Relaxed structures: Al2NP

Films of Al2NP with (11-20) faces were cut to different thicknesses. Each has the bulk's composition, and bare surfaces. Indices refer to the conventional cell of the ordered crystal (P3m1). The in-plane lattice was held at the bulk's, and all atoms relaxed.

Al2NP (P3m1), relaxed in LDA (CP2K):
{"group": "P3m1", "cell": {"a": 3.433, "c": 5.716}, "sites": [["Al", "1a", 0, 0, 0.9537], ["Al", "1c", "2/3", "1/3", 0.5407], ["N", "1a", 0, 0, 0.6246], ["P", "1c", "2/3", "1/3", 0.131]]}

The (11-20) surface of Al2NP (P3m1), 3.5 Å film, relaxed in r2SCAN (VASP):
8
Lattice="5.7554 0 0 0 5.9988 0 0 0 14.7298" pbc="T T F"
P 4.941 0.782 6.001
Al 2.889 0.741 7.014
Al 0.228 5.249 7.327
N 2.014 5.226 7.304
Al 0.228 2.25 7.402
N 2.014 2.226 7.426
Al 2.889 3.741 7.715
P 4.941 3.781 8.729

The (11-20) surface of Al2NP (P3m1), 3.5 Å film, relaxed in LDA (CP2K):
8
Lattice="5.7158 0 0 0 5.9458 0 0 0 14.7298" pbc="T T F"
P 4.908 0.766 5.997
Al 2.875 0.737 7.022
Al 0.222 5.202 7.339
N 1.998 5.186 7.322
Al 0.222 2.229 7.391
N 1.998 2.213 7.407
Al 2.875 3.71 7.708
P 4.908 3.739 8.733

The (11-20) surface of Al2NP (P3m1), 5.2 Å film, relaxed in LDA (CP2K):
12
Lattice="5.7158 0 0 0 5.9458 0 0 0 16.4597" pbc="T T F"
P 4.991 1.171 6.092
Al 0.256 5.15 6.635
N 2.035 5.048 6.787
Al 2.853 0.712 6.869
Al 0.194 1.794 8.23
N 2.127 1.919 8.23
Al 2.511 3.923 8.23
P 4.906 3.877 8.23
Al 2.853 0.712 9.591
N 2.035 5.048 9.672
Al 0.256 5.15 9.825
P 4.991 1.171 10.368

The (11-20) surface of Al2NP (P3m1), 6.9 Å film, relaxed in r2SCAN (VASP):
16
Lattice="5.7554 0 0 0 5.9988 0 0 0 18.1895" pbc="T T F"
P 5.007 1.115 5.941
Al 0.265 5.249 6.732
Al 2.963 0.74 7.006
N 2.042 5.17 7.006
Al 0.221 1.884 7.978
N 2.127 1.974 8.185
Al 2.551 3.937 8.283
P 4.967 3.926 8.278
Al 2.551 0.938 9.907
P 4.967 0.927 9.911
N 2.127 4.973 10.005
Al 0.221 4.884 10.212
N 2.042 2.17 11.183
Al 2.963 3.739 11.183
Al 0.265 2.25 11.457
P 5.007 4.115 12.248

The (11-20) surface of Al2NP (P3m1), 6.9 Å film, relaxed in PBEsol (Quantum ESPRESSO):
16
Lattice="5.766 0 0 0 5.9918 0 0 0 18.1895" pbc="T T F"
P 5.024 1.127 5.911
Al 0.256 5.252 6.751
Al 2.996 0.733 7.018
N 2.045 5.164 7.011
Al 0.224 1.875 7.961
N 2.133 1.974 8.181
Al 2.538 3.928 8.297
P 4.965 3.915 8.301
Al 2.538 0.932 9.892
P 4.965 0.919 9.889
N 2.133 4.97 10.009
Al 0.224 4.871 10.228
N 2.045 2.168 11.179
Al 2.996 3.729 11.171
Al 0.256 2.256 11.438
P 5.024 4.123 12.278

The (11-20) surface of Al2NP (P3m1), 6.9 Å film, relaxed in LDA (CP2K):
16
Lattice="5.7158 0 0 0 5.9458 0 0 0 18.1895" pbc="T T F"
P 4.979 1.121 5.95
Al 0.257 5.206 6.75
Al 2.958 0.732 7.03
N 2.026 5.126 7.024
Al 0.221 1.856 7.98
N 2.113 1.956 8.194
Al 2.523 3.9 8.295
P 4.929 3.887 8.294
Al 2.523 0.927 9.894
P 4.929 0.914 9.896
N 2.113 4.929 9.995
Al 0.221 4.829 10.21
N 2.026 2.153 11.166
Al 2.958 3.705 11.16
Al 0.257 2.233 11.439
P 4.979 4.094 12.24

The (11-20) surface of Al2NP (P3m1), 8.6 Å film, relaxed in r2SCAN (VASP):
20
Lattice="5.7554 0 0 0 5.9988 0 0 0 19.9193" pbc="T T F"
P 5.022 1.163 5.966
Al 0.309 5.275 6.648
N 2.066 5.198 7.02
Al 2.999 0.756 7.08
Al 0.228 1.887 8.024
P 4.952 3.922 8.094
N 2.134 1.977 8.316
Al 2.576 3.966 8.328
Al 2.531 0.936 9.96
P 4.984 0.969 9.96
Al 0.185 4.881 9.96
N 2.089 4.913 9.96
N 2.134 1.977 11.603
Al 2.576 3.966 11.591
P 4.952 3.922 11.826
Al 0.228 1.887 11.895
Al 2.999 0.756 12.839
N 2.066 5.198 12.899
Al 0.309 5.275 13.271
P 5.022 1.163 13.953

The (11-20) surface of Al2NP (P3m1), 8.6 Å film, relaxed in LDA (CP2K):
20
Lattice="5.7158 0 0 0 5.9458 0 0 0 19.9193" pbc="T T F"
P 4.993 1.172 5.986
Al 0.302 5.233 6.672
N 2.05 5.154 7.045
Al 2.996 0.747 7.115
Al 0.23 1.859 8.036
P 4.913 3.883 8.108
N 2.121 1.96 8.333
Al 2.551 3.925 8.343
Al 2.505 0.919 9.96
P 4.943 0.963 9.96
Al 0.18 4.836 9.96
N 2.073 4.87 9.96
N 2.121 1.96 11.587
Al 2.551 3.925 11.576
P 4.913 3.883 11.811
Al 0.23 1.859 11.883
Al 2.996 0.747 12.805
N 2.05 5.154 12.874
Al 0.302 5.233 13.247
P 4.993 1.172 13.933
